Relaxed structures: NaAu2

In NaAu2, one Au atom in 16 was replaced by Zn, Ga or Ag. All runs used one cell of 24 atoms, in which the atoms and the lattice relaxed.

Zn substituting for Au in NaAu2 (Fd-3m), 1 in 16, relaxed in PBE (VASP):
{"group": "R-3m", "cell": {"a": 11.238, "c": 13.54}, "sites": [["Au", "9e", 0, 0.5, 0], ["Au", "18g", 0, 0.2504, 0.5], ["Au", "18h", 0.0834, 0.1668, 0.1581], ["Na", "6c", 0, 0, 0.3742], ["Na", "18h", 0.0074, 0.5037, 0.3761], ["Zn", "3a", 0, 0, 0]]}

Ga substituting for Au in NaAu2 (Fd-3m), 1 in 16, relaxed in PBE (VASP):
{"group": "R-3m", "cell": {"a": 11.259, "c": 13.55}, "sites": [["Au", "9e", 0, 0.5, 0], ["Au", "18g", 0, 0.2499, 0.5], ["Au", "18h", 0.0841, 0.1681, 0.1565], ["Ga", "3a", 0, 0, 0], ["Na", "6c", 0, 0, 0.3738], ["Na", "18h", 0.0094, 0.5047, 0.3765]]}
